Relaxed structures: W2MoSi6

Biaxial strain was applied to W2MoSi6 in the (010) plane. Positive strain is tensile. Indices refer to the conventional cell of the ordered crystal (C222). On the hexagonal axes of the simpler crystal in which Mo and W aren't told apart, (010) is of the type {10-10}. The atoms and the rest of the lattice relaxed, so that the only stress is the imposed one.

W2MoSi6 (C222), -1% biaxial strain in the (010) plane, relaxed in PBEsol (VASP):
{"group": "C222", "cell": {"a": 4.53, "b": 7.977, "c": 6.527}, "sites": [["Mo", "2c", 0, 0.5, 0.5], ["Si", "4h", 0, 0.1628, 0.5], ["Si", "8l", 0.2466, 0.0818, 0.1674], ["W", "4k", 0.25, 0.25, 0.8331]]}

W2MoSi6 (C222), -0.5% biaxial strain in the (010) plane, relaxed in PBEsol (VASP):
{"group": "C222", "cell": {"a": 4.553, "b": 7.954, "c": 6.56}, "sites": [["Mo", "2c", 0, 0.5, 0.5], ["Si", "4h", 0, 0.163, 0.5], ["Si", "8l", 0.2467, 0.0818, 0.1674], ["W", "4k", 0.25, 0.25, 0.8331]]}

W2MoSi6 (C222), +0.5% biaxial strain in the (010) plane, relaxed in PBEsol (VASP):
{"group": "C222", "cell": {"a": 4.599, "b": 7.914, "c": 6.626}, "sites": [["Mo", "2c", 0, 0.5, 0.5], ["Si", "4h", 0, 0.1634, 0.5], ["Si", "8l", 0.2467, 0.0819, 0.1673], ["W", "4k", 0.25, 0.25, 0.8331]]}

W2MoSi6 (C222), +1% biaxial strain in the (010) plane, relaxed in PBEsol (VASP):
{"group": "C222", "cell": {"a": 4.622, "b": 7.895, "c": 6.659}, "sites": [["Mo", "2c", 0, 0.5, 0.5], ["Si", "4h", 0, 0.1636, 0.5], ["Si", "8l", 0.2468, 0.0819, 0.1673], ["W", "4k", 0.25, 0.25, 0.833]]}

W2MoSi6 (C222), +1% biaxial strain in the (010) plane, other dimensions held, relaxed in PBEsol (VASP):
{"group": "C222", "cell": {"a": 4.622, "b": 7.933, "c": 6.659}, "sites": [["Mo", "2c", 0, 0.5, 0.5], ["Si", "4h", 0, 0.1635, 0.5], ["Si", "8l", 0.2468, 0.0819, 0.1673], ["W", "4k", 0.25, 0.25, 0.833]]}
